Relaxed structures: Ta3Si

A uniaxial stress strained Ta3Si along [110]. Positive strain is tensile. The atoms and the rest of the lattice relaxed, so that the only stress is the imposed one.

Ta3Si (Pm-3n), -3% uniaxial strain along [110], relaxed in PBE (VASP):
{"group": "Cccm", "cell": {"a": 7.032, "b": 7.358, "c": 5.163}, "sites": [["Si", "4e", 0.25, 0.25, 0], ["Ta", "4b", 0, 0.5, 0.25], ["Ta", "8l", 0.1278, 0.1238, 0.5]]}

Ta3Si (Pm-3n), -1.5% uniaxial strain along [110], relaxed in PBE (VASP):
{"group": "Cccm", "cell": {"a": 7.141, "b": 7.302, "c": 5.143}, "sites": [["Si", "4e", 0.25, 0.25, 0], ["Ta", "4b", 0, 0.5, 0.25], ["Ta", "8l", 0.1262, 0.1245, 0.5]]}

Ta3Si (Pm-3n), +1.5% uniaxial strain along [110], relaxed in PBE (VASP):
{"group": "Cccm", "cell": {"a": 7.198, "b": 7.358, "c": 5.113}, "sites": [["Si", "4e", 0.25, 0.25, 0], ["Ta", "4b", 0, 0.5, 0.25], ["Ta", "8l", 0.1255, 0.1241, 0.5]]}

Ta3Si (Pm-3n), +3% uniaxial strain along [110], relaxed in PBE (VASP):
{"group": "Cccm", "cell": {"a": 7.149, "b": 7.467, "c": 5.102}, "sites": [["Si", "4e", 0.25, 0.25, 0], ["Ta", "4b", 0, 0.5, 0.25], ["Ta", "8l", 0.1261, 0.1234, 0.5]]}

Ta3Si (Pm-3n), +3% uniaxial strain along [110], other dimensions held, relaxed in PBE (VASP):
{"group": "Cccm", "cell": {"a": 7.249, "b": 7.467, "c": 5.126}, "sites": [["Si", "4e", 0.25, 0.25, 0], ["Ta", "4b", 0, 0.5, 0.25], ["Ta", "8l", 0.1262, 0.1227, 0.5]]}
